Computed properties of V4AlInC2 (P-3m1)

This crystal was modelled from V2AlC (P63/mmc) by making a 2 + 2 superlattice of Al and In (0001) planes.

We optimised the atoms and lattice with plane-wave r2SCAN in VASP, keeping the symmetry. For comparison we relaxed it with the machine-learned potential PET-MAD-S 1.6 and BEEF-vdW (VASP).

Computing times, on virtual CPUs of a shared Intel Xeon server
Method | k-points | One run
r2SCAN (VASP) | 12×12×1 | 4.5 min on 4 CPUs
BEEF-vdW (VASP) | 12×12×1 | 6.9 min on 4 CPUs
MS2 (VASP) | 12×12×1 | 37 min on 2 CPUs
PET-MAD-S 1.6 | n/a | under 1 s on 1 CPU
One run is the wall time to compute the 16-atom cell from scratch, at fixed geometry with those k-points, plus any analysis of its bands, orbitals and charges, which differs between methods.

The formation energy's elemental references include diamond-cubic C. BEEF-vdW is a GGA with nonlocal correlation for dispersion forces, fitted with surface chemistry in mind. The density of states is a broadened average over interpolated bands, and can be 20% or more from the value at the Fermi level itself.

The crystal is trigonal (P-3m1). Its primitive cell in extended XYZ format, in Å:
16
Lattice="2.9527 0 0 -1.4764 2.5571 0 0 0 26.6282" pbc="T T T"
C 0 0 26.434
C 0 0 13.508
C 0 0 6.657
C 0 0 19.971
In 1.476 0.852 3.228
In 0 1.705 10.087
Al 1.476 0.852 16.745
Al 0 1.705 23.197
V 1.476 0.852 7.732
V 1.476 0.852 21.071
V 0 1.705 5.582
V 0 1.705 18.871
V 0 1.705 0.878
V 0 1.705 14.605
V 1.476 0.852 12.436
V 1.476 0.852 25.337

Property | Method and value
Formation energy (eV/atom) | r2SCAN gives −0.528, PET-MAD-S 1.6 gives −0.519, BEEF-vdW gives −0.428
Volume per atom (Å³) | r2SCAN gives 12.57, PET-MAD-S 1.6 gives 12.58, BEEF-vdW gives 12.78
Bulk modulus (GPa) | PET-MAD-S 1.6 gives 147
Density of states within 0.4 eV of E_F (states/eV per atom) | r2SCAN gives 0.60, BEEF-vdW gives 0.65

It has no band gap in r2SCAN, and the states at the Fermi level are mainly V d.

At 0 K, PET-MAD-S 1.6 finds no imaginary vibration in a supercell of 64 atoms.